Relaxed structures: LiNbRhAl

In LiNbRhAl, every Al atom was replaced by Ga, In or Tl. Each began in the structure of LiNbRhAl, and the atoms and the lattice relaxed within its symmetry.

LiNbRhAl (F-43m), relaxed in PBEsol (our DFT code):
{"group": "F-43m", "cell": {"a": 6.093}, "sites": [["Al", "4d", 0.25, 0.25, 0.75], ["Li", "4a", 0, 0, 0], ["Nb", "4c", 0.25, 0.25, 0.25], ["Rh", "4b", 0, 0, 0.5]]}

LiNbRhAl (F-43m), relaxed in r2SCAN (our DFT code):
{"group": "F-43m", "cell": {"a": 6.123}, "sites": [["Al", "4d", 0.25, 0.25, 0.75], ["Li", "4a", 0, 0, 0], ["Nb", "4c", 0.25, 0.25, 0.25], ["Rh", "4b", 0, 0, 0.5]]}

LiNbRhAl (F-43m), relaxed in optB88-vdW (VASP):
{"group": "F-43m", "cell": {"a": 6.157}, "sites": [["Al", "4d", 0.25, 0.25, 0.75], ["Li", "4a", 0, 0, 0], ["Nb", "4c", 0.25, 0.25, 0.25], ["Rh", "4b", 0, 0, 0.5]]}

LiNbRhAl (F-43m), relaxed in MS0 (VASP):
{"group": "F-43m", "cell": {"a": 6.101}, "sites": [["Al", "4d", 0.25, 0.25, 0.75], ["Li", "4a", 0, 0, 0], ["Nb", "4c", 0.25, 0.25, 0.25], ["Rh", "4b", 0, 0, 0.5]]}

LiNbRhAl (F-43m), relaxed in rSCAN (GPAW):
{"group": "F-43m", "cell": {"a": 6.129}, "sites": [["Al", "4d", 0.25, 0.25, 0.75], ["Li", "4a", 0, 0, 0], ["Nb", "4c", 0.25, 0.25, 0.25], ["Rh", "4b", 0, 0, 0.5]]}

LiNbRhAl (F-43m), relaxed in r2SCAN0 (our DFT code):
{"group": "F-43m", "cell": {"a": 6.081}, "sites": [["Al", "4d", 0.25, 0.25, 0.75], ["Li", "4a", 0, 0, 0], ["Nb", "4c", 0.25, 0.25, 0.25], ["Rh", "4b", 0, 0, 0.5]]}

LiNbRhGa (F-43m), relaxed in HSE06 (our DFT code):
{"group": "F-43m", "cell": {"a": 6.078}, "sites": [["Ga", "4d", 0.25, 0.25, 0.75], ["Li", "4a", 0, 0, 0], ["Nb", "4c", 0.25, 0.25, 0.25], ["Rh", "4b", 0, 0, 0.5]]}

LiNbRhGa (F-43m), relaxed in PBEsol (our DFT code):
{"group": "F-43m", "cell": {"a": 6.066}, "sites": [["Ga", "4d", 0.25, 0.25, 0.75], ["Li", "4a", 0, 0, 0], ["Nb", "4c", 0.25, 0.25, 0.25], ["Rh", "4b", 0, 0, 0.5]]}

LiNbRhGa (F-43m), relaxed in MS0 (VASP):
{"group": "F-43m", "cell": {"a": 6.08}, "sites": [["Ga", "4d", 0.25, 0.25, 0.75], ["Li", "4a", 0, 0, 0], ["Nb", "4c", 0.25, 0.25, 0.25], ["Rh", "4b", 0, 0, 0.5]]}

LiNbRhGa (F-43m), relaxed in rSCAN (GPAW):
{"group": "F-43m", "cell": {"a": 6.103}, "sites": [["Ga", "4d", 0.25, 0.25, 0.75], ["Li", "4a", 0, 0, 0], ["Nb", "4c", 0.25, 0.25, 0.25], ["Rh", "4b", 0, 0, 0.5]]}

LiNbRhGa (F-43m), relaxed in r2SCAN0 (our DFT code):
{"group": "F-43m", "cell": {"a": 6.059}, "sites": [["Ga", "4d", 0.25, 0.25, 0.75], ["Li", "4a", 0, 0, 0], ["Nb", "4c", 0.25, 0.25, 0.25], ["Rh", "4b", 0, 0, 0.5]]}

LiNbRhIn (F-43m), relaxed in HSE06 (our DFT code):
{"group": "F-43m", "cell": {"a": 6.284}, "sites": [["In", "4d", 0.25, 0.25, 0.75], ["Li", "4a", 0, 0, 0], ["Nb", "4c", 0.25, 0.25, 0.25], ["Rh", "4b", 0, 0, 0.5]]}

LiNbRhIn (F-43m), relaxed in PBEsol (our DFT code):
{"group": "F-43m", "cell": {"a": 6.271}, "sites": [["In", "4d", 0.25, 0.25, 0.75], ["Li", "4a", 0, 0, 0], ["Nb", "4c", 0.25, 0.25, 0.25], ["Rh", "4b", 0, 0, 0.5]]}

LiNbRhIn (F-43m), relaxed in MS0 (VASP):
{"group": "F-43m", "cell": {"a": 6.282}, "sites": [["In", "4d", 0.25, 0.25, 0.75], ["Li", "4a", 0, 0, 0], ["Nb", "4c", 0.25, 0.25, 0.25], ["Rh", "4b", 0, 0, 0.5]]}

LiNbRhIn (F-43m), relaxed in rSCAN (GPAW):
{"group": "F-43m", "cell": {"a": 6.314}, "sites": [["In", "4d", 0.25, 0.25, 0.75], ["Li", "4a", 0, 0, 0], ["Nb", "4c", 0.25, 0.25, 0.25], ["Rh", "4b", 0, 0, 0.5]]}

LiNbRhIn (F-43m), relaxed in r2SCAN0 (our DFT code):
{"group": "F-43m", "cell": {"a": 6.266}, "sites": [["In", "4d", 0.25, 0.25, 0.75], ["Li", "4a", 0, 0, 0], ["Nb", "4c", 0.25, 0.25, 0.25], ["Rh", "4b", 0, 0, 0.5]]}

LiNbRhTl (F-43m), relaxed in HSE06 (our DFT code):
{"group": "F-43m", "cell": {"a": 6.326}, "sites": [["Li", "4a", 0, 0, 0], ["Nb", "4c", 0.25, 0.25, 0.25], ["Rh", "4b", 0, 0, 0.5], ["Tl", "4d", 0.25, 0.25, 0.75]]}

LiNbRhTl (F-43m), relaxed in optB88-vdW (VASP):
{"group": "F-43m", "cell": {"a": 6.402}, "sites": [["Li", "4a", 0, 0, 0], ["Nb", "4c", 0.25, 0.25, 0.25], ["Rh", "4b", 0, 0, 0.5], ["Tl", "4d", 0.25, 0.25, 0.75]]}

LiNbRhTl (F-43m), relaxed in MS0 (VASP):
{"group": "F-43m", "cell": {"a": 6.32}, "sites": [["Li", "4a", 0, 0, 0], ["Nb", "4c", 0.25, 0.25, 0.25], ["Rh", "4b", 0, 0, 0.5], ["Tl", "4d", 0.25, 0.25, 0.75]]}

LiNbRhTl (F-43m), relaxed in rSCAN (GPAW):
{"group": "F-43m", "cell": {"a": 6.362}, "sites": [["Li", "4a", 0, 0, 0], ["Nb", "4c", 0.25, 0.25, 0.25], ["Rh", "4b", 0, 0, 0.5], ["Tl", "4d", 0.25, 0.25, 0.75]]}

LiNbRhTl (F-43m), relaxed in r2SCAN0 (our DFT code):
{"group": "F-43m", "cell": {"a": 6.305}, "sites": [["Li", "4a", 0, 0, 0], ["Nb", "4c", 0.25, 0.25, 0.25], ["Rh", "4b", 0, 0, 0.5], ["Tl", "4d", 0.25, 0.25, 0.75]]}

LiNbRhIn (F-43m), held on the lattice of LiNbRhAl, relaxed in HSE06 (our DFT code):
{"group": "F-43m", "cell": {"a": 6.095}, "sites": [["In", "4d", 0.25, 0.25, 0.75], ["Li", "4a", 0, 0, 0], ["Nb", "4c", 0.25, 0.25, 0.25], ["Rh", "4b", 0, 0, 0.5]]}

LiNbRhIn (F-43m), held on the lattice of LiNbRhAl, relaxed in PBEsol (our DFT code):
{"group": "F-43m", "cell": {"a": 6.093}, "sites": [["In", "4d", 0.25, 0.25, 0.75], ["Li", "4a", 0, 0, 0], ["Nb", "4c", 0.25, 0.25, 0.25], ["Rh", "4b", 0, 0, 0.5]]}

LiNbRhIn (F-43m), held on the lattice of LiNbRhAl, relaxed in r2SCAN (our DFT code):
{"group": "F-43m", "cell": {"a": 6.123}, "sites": [["In", "4d", 0.25, 0.25, 0.75], ["Li", "4a", 0, 0, 0], ["Nb", "4c", 0.25, 0.25, 0.25], ["Rh", "4b", 0, 0, 0.5]]}

LiNbRhIn (F-43m), held on the lattice of LiNbRhAl, relaxed in MS0 (VASP):
{"group": "F-43m", "cell": {"a": 6.101}, "sites": [["In", "4d", 0.25, 0.25, 0.75], ["Li", "4a", 0, 0, 0], ["Nb", "4c", 0.25, 0.25, 0.25], ["Rh", "4b", 0, 0, 0.5]]}

LiNbRhIn (F-43m), held on the lattice of LiNbRhAl, relaxed in rSCAN (GPAW):
{"group": "F-43m", "cell": {"a": 6.129}, "sites": [["In", "4d", 0.25, 0.25, 0.75], ["Li", "4a", 0, 0, 0], ["Nb", "4c", 0.25, 0.25, 0.25], ["Rh", "4b", 0, 0, 0.5]]}

LiNbRhIn (F-43m), held on the lattice of LiNbRhAl, relaxed in r2SCAN0 (our DFT code):
{"group": "F-43m", "cell": {"a": 6.081}, "sites": [["In", "4d", 0.25, 0.25, 0.75], ["Li", "4a", 0, 0, 0], ["Nb", "4c", 0.25, 0.25, 0.25], ["Rh", "4b", 0, 0, 0.5]]}
